Trigonal Nb3SnS5Se3 from first principles

This crystal was built from Hf3ZrS5Se3 (P3m1; itself made from HfS2 by substitution) by replacing Zr by Sn, then replacing Hf by Nb.

Method
r2SCAN+rVV10: meta-GGA DFT (VASP), gave the structure
HSE06: hybrid DFT (VASP), at the r2SCAN+rVV10 geometry

Computing times, on virtual CPUs of a shared Intel Xeon server
Method | k-points | One run
r2SCAN+rVV10 (VASP) | 11×11×2 | 6.4 min on 16 CPUs
r2SCAN (VASP) | 11×11×2 | 26 min on 2 CPUs
rMGGAC (VASP) | 11×11×2 | 24 min on 8 CPUs
HSE06 (VASP) | 10×10×2 | 42 min on 16 CPUs
One run is the wall time to compute the 12-atom cell from scratch, at fixed geometry with those k-points, plus any analysis of its bands, orbitals and charges, which differs between methods. HSE06 (VASP) takes its exact exchange from every second k-point along each axis.

The formation energy's elemental references include the S8 molecule. HSE06 tends to make a metal's bands too wide and its moments too large, so a GGA is often nearer to measurement. The density of states is a broadened average over interpolated bands, and can be 20% or more from the value at the Fermi level itself.

Structure
The crystal is trigonal (P3m1). Its primitive cell in fractional coordinates:
a, b, c = 3.514, 3.514, 24.125 Å; α, β, γ = 90°, 90°, 120°
S 0.6667 0.3333 0.4472
S 0.6667 0.3333 0.6874
S 0.3333 0.6667 0.5688
S 0.6667 0.3333 0.9274
S 0.3333 0.6667 0.809
Se 0.6667 0.3333 0.1839
Se 0.3333 0.6667 0.0559
Se 0.3333 0.6667 0.3232
Sn 0 0 0.2536
Nb 0 0 0.9873
Nb 0 0 0.508
Nb 0 0 0.7482

Properties
Formation energy (eV/atom): r2SCAN+rVV10 gives −0.944
Volume per atom (Å³): r2SCAN+rVV10 gives 21.50
Density of states within 0.4 eV of E_F (states/eV per atom): r2SCAN+rVV10 gives 0.49, HSE06 gives 0.39

It has no band gap in r2SCAN+rVV10, and the states at the Fermi level are mainly Nb d. It has none in HSE06 either.